Relaxed structures: Pt2AuCu

Films of Pt2AuCu were cut with (10-10) or (11-20) faces. Each has the bulk's composition, and bare surfaces. The in-plane lattice was held at the bulk's, and all atoms relaxed.

Pt2AuCu (R-3m), relaxed in PBEsol:
{"group": "R-3m", "cell": {"a": 2.756, "c": 26.811}, "sites": [["Au", "3b", 0, 0, 0.5], ["Cu", "3a", 0, 0, 0], ["Pt", "6c", 0, 0, 0.2563]]}

Pt2AuCu (R-3m), relaxed in r2SCAN+D3(BJ):
{"group": "R-3m", "cell": {"a": 2.76, "c": 26.827}, "sites": [["Au", "3b", 0, 0, 0.5], ["Cu", "3a", 0, 0, 0], ["Pt", "6c", 0, 0, 0.2567]]}

The (10-10) surface of Pt2AuCu (R-3m), 8.0 Å film, relaxed in r2SCAN:
40
Lattice="27.0064 0 0 0 2.7738 0 0 0 20.161" pbc="T T F"
Au 22.778 1.387 6.392
Pt 16.218 1.387 6.483
Pt 2.361 1.387 6.888
Cu 9.119 1.387 6.942
Au 4.727 0 7.133
Cu 18.221 0 7.238
Pt 11.223 0 7.341
Pt 25.006 0 7.485
Au 13.62 1.387 7.474
Pt 20.245 1.387 7.949
Pt 6.886 1.387 8.127
Cu 0.068 1.387 8.202
Pt 15.925 0 8.743
Au 22.536 0 8.855
Cu 8.995 0 8.975
Pt 2.107 0 9.145
Cu 18.036 1.387 9.472
Pt 11.114 1.387 9.672
Pt 24.968 1.387 9.825
Au 4.504 1.387 9.905
Au 13.5 0 10.256
Pt 20.042 0 10.336
Pt 6.89 0 10.489
Cu 26.975 0 10.689
Pt 15.898 1.387 11.016
Cu 9.009 1.387 11.186
Au 22.475 1.387 11.306
Pt 2.079 1.387 11.418
Pt 11.118 0 12.034
Cu 17.937 0 11.959
Pt 24.766 0 12.212
Au 4.384 0 12.687
Pt 20.005 1.387 12.676
Pt 6.782 1.387 12.82
Cu 26.79 1.387 12.923
Au 13.277 1.387 13.028
Cu 8.885 0 13.219
Pt 15.643 0 13.273
Pt 1.786 0 13.678
Au 22.233 0 13.769

The (10-10) surface of Pt2AuCu (R-3m), 8.0 Å film, relaxed in PBEsol:
40
Lattice="26.8112 0 0 0 2.7562 0 0 0 20.161" pbc="T T F"
Au 22.581 1.378 6.427
Pt 16.079 1.378 6.512
Pt 2.317 1.378 6.876
Cu 9.042 1.378 6.951
Au 4.651 0 7.208
Pt 11.139 0 7.347
Cu 18.077 0 7.272
Pt 24.803 0 7.491
Au 13.514 1.378 7.573
Pt 20.108 1.378 7.955
Pt 6.824 1.378 8.14
Cu 0.051 1.378 8.223
Pt 15.799 0 8.762
Au 22.377 0 8.867
Cu 8.927 0 8.985
Pt 2.092 0 9.13
Cu 17.908 1.378 9.495
Pt 11.051 1.378 9.664
Pt 24.764 1.378 9.829
Au 4.466 1.378 9.887
Au 13.408 0 10.274
Pt 19.922 0 10.332
Pt 6.823 0 10.497
Cu 26.777 0 10.666
Pt 15.782 1.378 11.031
Cu 8.947 1.378 11.176
Au 22.308 1.378 11.294
Pt 2.075 1.378 11.399
Cu 17.823 0 11.938
Pt 11.05 0 12.021
Pt 24.578 0 12.206
Au 4.36 0 12.588
Pt 19.882 1.378 12.67
Pt 6.735 1.378 12.814
Cu 26.608 1.378 12.889
Au 13.223 1.378 12.953
Cu 8.832 0 13.21
Pt 15.557 0 13.285
Pt 1.795 0 13.649
Au 22.104 0 13.734

The (11-20) surface of Pt2AuCu (R-3m), 12.4 Å film, relaxed in r2SCAN:
36
Lattice="9.1435 0.0015 0 -0.8422 4.7299 0 0 0 24.0251" pbc="T T F"
Au 4.572 0.001 6.297
Pt 1.907 1.146 6.636
Pt 6.395 3.586 6.636
Cu -0.421 2.365 6.734
Au 4.151 2.366 7.601
Cu 0 0 7.902
Pt 6.784 1.204 7.866
Pt 1.517 3.528 7.866
Au 4.572 0.001 9.159
Pt 1.913 1.157 9.293
Cu -0.421 2.365 9.289
Pt 6.389 3.575 9.293
Pt 6.814 1.209 10.647
Au 4.151 2.366 10.569
Pt 1.487 3.523 10.647
Cu 0 0 10.653
Au 4.572 0.001 12.013
Pt 1.914 1.165 12.013
Cu -0.421 2.365 12.013
Pt 6.388 3.566 12.013
Cu 0 0 13.372
Pt 6.814 1.209 13.378
Pt 1.487 3.523 13.378
Au 4.151 2.366 13.456
Pt 1.913 1.157 14.732
Cu -0.421 2.365 14.737
Pt 6.389 3.575 14.732
Au 4.572 0.001 14.867
Cu 0 0 16.123
Pt 6.784 1.204 16.159
Pt 1.517 3.528 16.159
Au 4.151 2.366 16.424
Cu -0.421 2.365 17.292
Pt 1.907 1.146 17.389
Pt 6.395 3.586 17.389
Au 4.572 0.001 17.728

The (11-20) surface of Pt2AuCu (R-3m), 12.4 Å film, relaxed in PBEsol:
36
Lattice="9.0776 0.0001 0 -0.8369 4.6999 0 0 0 24.0251" pbc="T T F"
Au 4.539 0 6.355
Pt 1.906 1.137 6.662
Pt 6.335 3.563 6.662
Cu -0.418 2.35 6.769
Au 4.12 2.35 7.665
Cu 0 0 7.931
Pt 6.721 1.195 7.886
Pt 1.52 3.505 7.886
Au 4.539 0 9.19
Pt 1.911 1.153 9.308
Cu -0.418 2.35 9.308
Pt 6.329 3.547 9.308
Au 4.12 2.35 10.587
Cu 0 0 10.658
Pt 6.753 1.197 10.653
Pt 1.487 3.503 10.653
Au 4.539 0 12.013
Pt 1.909 1.159 12.013
Cu -0.418 2.35 12.013
Pt 6.332 3.541 12.013
Cu 0 0 13.367
Pt 6.753 1.197 13.372
Au 4.12 2.35 13.438
Pt 1.487 3.503 13.372
Pt 1.911 1.153 14.718
Cu -0.418 2.35 14.717
Pt 6.329 3.547 14.718
Au 4.539 0 14.835
Cu 0 0 16.094
Pt 6.721 1.195 16.14
Pt 1.52 3.505 16.14
Au 4.12 2.35 16.36
Cu -0.418 2.35 17.256
Pt 1.906 1.137 17.363
Pt 6.335 3.563 17.363
Au 4.539 0 17.67

The (11-20) surface of Pt2AuCu (R-3m), 12.4 Å film, relaxed in r2SCAN+D3(BJ):
36
Lattice="9.0835 -0.0012 0 -0.8381 4.7067 0 0 0 24.0251" pbc="T T F"
Au 4.542 -0.001 6.303
Pt 1.893 1.136 6.637
Pt 6.352 3.569 6.637
Cu -0.419 2.353 6.736
Au 4.123 2.353 7.626
Cu 0 0 7.921
Pt 6.737 1.197 7.876
Pt 1.508 3.508 7.876
Au 4.542 -0.001 9.171
Pt 1.903 1.151 9.297
Cu -0.419 2.353 9.299
Pt 6.342 3.554 9.297
Au 4.123 2.353 10.578
Cu 0 0 10.659
Pt 6.767 1.2 10.651
Pt 1.479 3.506 10.651
Au 4.542 -0.001 12.013
Pt 1.902 1.159 12.013
Cu -0.419 2.353 12.013
Pt 6.343 3.546 12.013
Cu 0 0 13.366
Pt 6.767 1.2 13.374
Au 4.123 2.353 13.447
Pt 1.479 3.506 13.374
Pt 1.903 1.151 14.728
Cu -0.419 2.353 14.726
Pt 6.342 3.554 14.728
Au 4.542 -0.001 14.854
Cu 0 0 16.104
Pt 6.737 1.197 16.149
Pt 1.508 3.508 16.149
Au 4.123 2.353 16.399
Cu -0.419 2.353 17.289
Pt 1.893 1.136 17.388
Pt 6.352 3.569 17.388
Au 4.542 -0.001 17.722
